Relaxed structures: Sn2SSe

Hydrostatic pressure was applied to Sn2SSe. The atoms and the lattice relaxed at each pressure.

Sn2SSe (Pmn21), at 2 GPa, relaxed in rVV10 (our DFT code):
{"group": "Pmn2_1", "cell": {"a": 4.127, "b": 11.47, "c": 4.385}, "sites": [["S", "2a", 0, 0.3982, 0.0185], ["Se", "2a", 0, 0.8929, 0.4668], ["Sn", "2a", 0, 0.1365, 0.3966], ["Sn", "2a", 0, 0.6263, 0.1182]]}

Sn2SSe (Pmn21), at 2 GPa, relaxed in r2SCAN+rVV10 (our DFT code):
{"group": "Pmn2_1", "cell": {"a": 4.021, "b": 11.188, "c": 4.371}, "sites": [["S", "2a", 0, 0.4005, 0.0061], ["Se", "2a", 0, 0.8943, 0.4784], ["Sn", "2a", 0, 0.1384, 0.3989], ["Sn", "2a", 0, 0.6293, 0.1167]]}

Sn2SSe (Pmn21), at 2 GPa, relaxed in LDA (CP2K):
{"group": "Pmn2_1", "cell": {"a": 3.992, "b": 11.003, "c": 4.249}, "sites": [["S", "2a", 0, 0.397, 0.0158], ["Se", "2a", 0, 0.8922, 0.4704], ["Sn", "2a", 0, 0.1398, 0.4012], ["Sn", "2a", 0, 0.6293, 0.1126]]}

Sn2SSe (Pmn21), at 4 GPa, relaxed in rVV10 (our DFT code):
{"group": "Pmn2_1", "cell": {"a": 4.1, "b": 11.307, "c": 4.288}, "sites": [["S", "2a", 0, 0.3967, 0.0175], ["Se", "2a", 0, 0.8923, 0.4685], ["Sn", "2a", 0, 0.1383, 0.4082], ["Sn", "2a", 0, 0.6274, 0.1058]]}

Sn2SSe (Pmn21), at 4 GPa, relaxed in r2SCAN+rVV10 (our DFT code):
{"group": "Pmn2_1", "cell": {"a": 3.999, "b": 11.059, "c": 4.266}, "sites": [["S", "2a", 0, 0.3991, 0.0079], ["Se", "2a", 0, 0.8937, 0.4769], ["Sn", "2a", 0, 0.1401, 0.4087], ["Sn", "2a", 0, 0.6302, 0.1066]]}

Sn2SSe (Pmn21), at 4 GPa, relaxed in LDA (CP2K):
{"group": "Pmn2_1", "cell": {"a": 3.966, "b": 10.887, "c": 4.174}, "sites": [["S", "2a", 0, 0.3958, 0.0163], ["Se", "2a", 0, 0.8916, 0.4704], ["Sn", "2a", 0, 0.1409, 0.4094], ["Sn", "2a", 0, 0.6299, 0.1039]]}

Sn2SSe (Pmn21), at 6 GPa, relaxed in rVV10 (our DFT code):
{"group": "Pmn2_1", "cell": {"a": 4.076, "b": 11.178, "c": 4.212}, "sites": [["S", "2a", 0, 0.3956, 0.016], ["Se", "2a", 0, 0.8917, 0.4707], ["Sn", "2a", 0, 0.1394, 0.4191], ["Sn", "2a", 0, 0.628, 0.0942]]}

Sn2SSe (Pmn21), at 6 GPa, relaxed in r2SCAN+rVV10 (our DFT code):
{"group": "Pmn2_1", "cell": {"a": 3.978, "b": 10.96, "c": 4.185}, "sites": [["S", "2a", 0, 0.398, 0.0087], ["Se", "2a", 0, 0.8932, 0.4764], ["Sn", "2a", 0, 0.141, 0.418], ["Sn", "2a", 0, 0.6306, 0.0969]]}

Sn2SSe (Pmn21), at 6 GPa, relaxed in LDA (CP2K):
{"group": "Pmn2_1", "cell": {"a": 3.942, "b": 10.794, "c": 4.112}, "sites": [["S", "2a", 0, 0.3948, 0.0162], ["Se", "2a", 0, 0.891, 0.471], ["Sn", "2a", 0, 0.1415, 0.4173], ["Sn", "2a", 0, 0.6301, 0.0955]]}
